Relaxed structures: SrLa2Rh9

One point defect at a time was put into SrLa2Rh9: Rh vacancy (site 1 of 3); Rh vacancy (site 3 of 3); La vacancy. The perfect cell has 36 atoms. Its lattice was held, and the atoms relaxed.

SrLa2Rh9 (R-3m), relaxed in r2SCAN:
{"group": "R-3m", "cell": {"a": 5.341, "c": 26.401}, "sites": [["La", "6c", 0, 0, 0.1373], ["Rh", "3b", 0, 0, 0.5], ["Rh", "6c", 0, 0, 0.332], ["Rh", "18h", 0.0029, 0.5015, 0.0807], ["Sr", "3a", 0, 0, 0]]}

SrLa2Rh9 (R-3m), relaxed in PBEsol:
{"group": "R-3m", "cell": {"a": 5.295, "c": 26.191}, "sites": [["La", "6c", 0, 0, 0.1379], ["Rh", "3b", 0, 0, 0.5], ["Rh", "6c", 0, 0, 0.3323], ["Rh", "18h", 0.0022, 0.5011, 0.081], ["Sr", "3a", 0, 0, 0]]}

A neutral Rh vacancy (site 1 of 3) in SrLa2Rh9 (R-3m), 36-atom cell, relaxed in r2SCAN:
{"group": "C2/m", "cell": {"a": 9.251, "b": 16.022, "c": 9.325, "beta": 109.31}, "sites": [["La", "4i", 0.139, 0, 0.4109], ["La", "8j", 0.1361, 0.3338, 0.4115], ["Rh", "4h", 0, 0.167, 0.5], ["Rh", "4i", 0.0814, 0.5, 0.2444], ["Rh", "4i", 0.1624, 0.5, 0.0043], ["Rh", "8j", 0.0792, 0.1669, 0.2419], ["Rh", "8j", 0.1679, 0.0835, 0.7554], ["Rh", "8j", 0.1693, 0.417, 0.7584], ["Rh", "8j", 0.1696, 0.2492, 0.7591], ["Rh", "8j", 0.1704, 0.1636, 0.0034], ["Sr", "2a", 0, 0, 0], ["Sr", "4g", 0, 0.3311, 0]]}

A neutral Rh vacancy (site 1 of 3) in SrLa2Rh9 (R-3m), 36-atom cell, relaxed in PBEsol:
{"group": "C2/m", "cell": {"a": 9.171, "b": 15.884, "c": 9.25, "beta": 109.3}, "sites": [["La", "4i", 0.1394, 0, 0.4126], ["La", "8j", 0.1367, 0.3337, 0.4132], ["Rh", "4h", 0, 0.1673, 0.5], ["Rh", "4i", 0.0819, 0.5, 0.2455], ["Rh", "4i", 0.1623, 0.5, 0.0033], ["Rh", "8j", 0.0796, 0.1669, 0.2424], ["Rh", "8j", 0.1677, 0.0833, 0.7545], ["Rh", "8j", 0.1687, 0.4169, 0.7569], ["Rh", "8j", 0.1697, 0.2492, 0.7585], ["Rh", "8j", 0.1704, 0.1633, 0.0028], ["Sr", "2a", 0, 0, 0], ["Sr", "4g", 0, 0.331, 0]]}

A neutral Rh vacancy (site 3 of 3) in SrLa2Rh9 (R-3m), 36-atom cell, relaxed in r2SCAN:
35
Lattice="0 -9.2505 0 -8.0112 4.6253 0 2.6704 -1.5418 -8.8004" pbc="T T T"
Rh 0.087 -9.186 -8.778
Rh -2.683 -4.733 -8.778
Rh 0.152 -3.171 -8.752
Sr -2.667 -1.543 -8.784
Rh 2.49 -4.521 -8.684
Rh -3.989 -3.833 -6.68
Rh -1.319 -3.816 -6.693
Rh -5.286 -1.553 -6.711
Rh -0.025 -1.575 -6.693
Rh -3.968 0.729 -6.711
Rh -1.346 0.745 -6.68
Rh 1.355 -8.472 -6.613
Rh -2.668 -6.188 -6.613
La 0.029 -6.069 -5.264
La -5.412 3.009 -5.264
La -2.689 -1.531 -5.123
Rh -5.301 -3.037 -4.404
Rh -0.068 -3.044 -4.401
Rh -2.69 1.484 -4.404
La 0.02 -9.207 -3.648
La -2.699 -4.664 -3.648
La -5.351 0.006 -3.573
Rh -1.334 -6.94 -2.206
Rh -5.339 -4.625 -2.206
Rh -1.331 -2.315 -2.162
Rh 0.005 -4.602 -2.061
Rh -6.652 -2.299 -2.125
Rh -4.008 -2.3 -2.073
Rh -2.682 -0.004 -2.073
Rh -6.694 2.297 -2.061
Rh -4.005 2.285 -2.125
Rh -0.073 -6.242 -0.036
Rh -5.312 -6.066 -0.036
Sr -7.994 -4.61 -0.041
Sr -2.675 -4.648 -0.041

A neutral Rh vacancy (site 3 of 3) in SrLa2Rh9 (R-3m), 36-atom cell, relaxed in PBEsol:
35
Lattice="0 -9.1708 0 -7.9421 4.5854 0 2.6474 -1.5285 -8.7305" pbc="T T T"
Rh 0.08 -9.105 -8.716
Rh -2.664 -4.688 -8.716
Rh 0.145 -3.14 -8.681
Sr -2.648 -1.528 -8.716
Rh 2.468 -4.482 -8.622
Rh 1.337 -8.399 -6.554
Rh -2.648 -6.129 -6.554
Rh -3.952 -3.796 -6.622
Rh -1.309 -3.787 -6.633
Rh -0.022 -1.558 -6.633
Rh -5.244 -1.535 -6.648
Rh -3.94 0.724 -6.648
Rh -1.336 0.735 -6.622
La 0.026 -6.023 -5.198
La -5.36 2.989 -5.198
La -2.659 -1.522 -5.069
Rh -5.253 -3.014 -4.369
Rh -0.051 -3.028 -4.37
Rh -2.664 1.471 -4.369
La 0.019 -9.137 -3.631
La -2.668 -4.619 -3.631
La -5.303 0.005 -3.569
Rh -1.319 -6.879 -2.195
Rh -5.292 -4.589 -2.195
Rh -1.322 -2.294 -2.157
Rh -6.598 -2.279 -2.119
Rh -3.974 -2.28 -2.064
Rh -2.66 -0.004 -2.064
Rh -3.973 2.268 -2.119
Rh 0.006 -4.564 -2.047
Rh -6.634 2.277 -2.047
Rh -0.07 -6.189 -0.028
Rh -5.265 -6.016 -0.028
Sr -7.927 -4.57 -0.038
Sr -2.653 -4.606 -0.038

A neutral La vacancy in SrLa2Rh9 (R-3m), 36-atom cell, relaxed in r2SCAN:
35
Lattice="0 -9.2505 0 -8.0112 4.6253 0 2.6704 -1.5418 -8.8004" pbc="T T T"
Rh -2.728 -4.587 -8.761
Rh 2.608 -4.595 -8.761
Rh 0.086 -0.05 -8.752
Sr -5.317 3.07 -8.535
Rh -2.647 -6.184 -6.657
Rh -1.316 -3.846 -6.712
Rh -5.338 -1.563 -6.712
Rh -3.979 0.759 -6.657
Rh -1.331 0.768 -6.704
Rh 1.366 -8.468 -6.637
Rh 1.312 -3.85 -6.632
Rh -4.021 -3.836 -6.632
Rh 0.005 -1.574 -6.637
La 0.004 -6.165 -5.152
La -2.67 -1.546 -5.152
Rh -0.112 -3.144 -4.402
Rh -5.345 -2.956 -4.402
Rh -2.564 1.48 -4.415
La -2.99 -4.811 -3.799
La -5.34 0.37 -3.799
La 0.273 -0.158 -3.736
Rh -1.371 -2.37 -2.155
Rh -6.644 -2.253 -2.155
Rh -1.318 -6.984 -2.14
Rh -5.35 -4.577 -2.07
Rh -0.052 -4.619 -2.122
Rh -4.037 -2.27 -2.122
Rh -2.622 0.008 -2.14
Rh -6.722 2.297 -2.07
Rh -3.968 2.291 -2.057
Rh 0.009 -6.213 -0.048
Sr -2.686 -4.637 -0.035
Rh -2.626 -1.527 -0.048
Sr -5.338 0.019 -0.035
Rh -5.355 3.092 -0.006

A neutral La vacancy in SrLa2Rh9 (R-3m), 36-atom cell, relaxed in PBEsol:
35
Lattice="0 -9.1708 0 -7.9421 4.5854 0 2.6474 -1.5285 -8.7305" pbc="T T T"
Rh -2.701 -4.553 -8.7
Rh 2.593 -4.555 -8.7
Rh 0.074 -0.043 -8.692
Sr -5.275 3.046 -8.499
Rh 1.351 -8.406 -6.579
Rh -2.634 -6.127 -6.598
Rh -3.984 -3.813 -6.572
Rh -1.308 -3.814 -6.649
Rh 1.31 -3.814 -6.572
Rh 0.013 -1.553 -6.579
Rh -5.293 -1.546 -6.649
Rh -3.953 0.759 -6.598
Rh -1.321 0.762 -6.643
La 0.003 -6.113 -5.103
La -2.646 -1.531 -5.103
Rh -0.1 -3.113 -4.366
Rh -5.296 -2.942 -4.366
Rh -2.553 1.474 -4.378
La -2.928 -4.749 -3.762
La -5.293 0.325 -3.762
La 0.244 -0.141 -3.712
Rh -1.306 -6.919 -2.129
Rh -0.048 -4.581 -2.109
Rh -5.302 -4.545 -2.07
Rh -3.999 -2.253 -2.109
Rh -1.357 -2.343 -2.144
Rh -6.592 -2.239 -2.144
Rh -2.603 0.005 -2.129
Rh -6.657 2.279 -2.07
Rh -3.94 2.275 -2.055
Rh 0.01 -6.157 -0.034
Sr -2.662 -4.596 -0.028
Rh -2.605 -1.516 -0.034
Sr -5.293 0.018 -0.028
Rh -5.311 3.066 -0.003
